Tetragonal MgNbC2 from first principles

This crystal was derived from ScNbB2 (Pmc21; itself made from TiB by substitution) by replacing B by C, then replacing Sc by Mg.

PBEsol: plane-wave DFT (VASP), gave the structure
MACE-MPA-0: machine-learned potential, relaxed for itself
PBE: plane-wave DFT (GPAW), relaxed for itself

Computing times, on virtual CPUs of a shared server
Method | k-points | One run
PBEsol (VASP) | 11×11×8 | not given
PBE (GPAW) | 11×11×8 | 47 s on 2 CPUs
r2SCAN (VASP) | 11×11×8 | not given
MACE-MPA-0 | n/a | under 1 s on 1 CPU
One run is the wall time to compute the 4-atom cell from scratch, at fixed geometry with those k-points, plus any analysis of its bands, orbitals and charges, which differs between methods.

A machine-learned potential finds that this structure, once disturbed, distorts and gains at least 9 meV per atom. The density of states is a broadened average over interpolated bands, and can be 20% or more from the value at the Fermi level itself. The formation energy's elemental references include diamond-cubic C. The Fermi velocity is from interpolated bands, which at times puts it 10 to 20% too low.

Property | PBEsol | MACE-MPA-0 | PBE
Formation energy (eV/atom) | 0.233 | 0.113 | 0.205
Volume per atom (Å³) | 11.11 | 11.38 | 11.35
Bulk modulus (GPa) | n/a | 208 | n/a
Density of states at E_F (states/eV per atom) | 0.48 | n/a | 0.49
Highest phonon at Γ (cm⁻¹) | 594 | 505 | n/a
Mean Fermi velocity (10⁵ m/s) | 4.7 | n/a | 4.6

It has no band gap in PBEsol, and the states at the Fermi level are mainly C p.

At 0 K, PBEsol finds no imaginary vibration at the zone centre, though r2SCAN in the program VASP finds it unstable, with imaginary vibration at the zone centre (down to 129i cm⁻¹). In PBEsol it is unstable against its elements.

Tetragonal, P4/mmm (No. 123), with a = 3.168 Å, c = 4.430 Å
C 1d (1/2, 1/2, 1/2), 1a (0, 0, 0)
Mg 1c (1/2, 1/2, 0)
Nb 1b (0, 0, 1/2)